Relaxed structures: ZnSe

The crystal structure of ZnSe was changed from zinc blende to P4/nmm, wurtzite, NiAs type or rocksalt. The composition was held, and the atoms and the lattice relaxed within each structure's symmetry.

ZnSe (Fm-3m), unstable to distortion according to a learned potential, relaxed in PBE+D3(BJ) (GPAW):
{"group": "Fm-3m", "cell": {"a": 5.28}, "sites": [["Se", "4b", 0, 0, 0.5], ["Zn", "4a", 0, 0, 0]]}
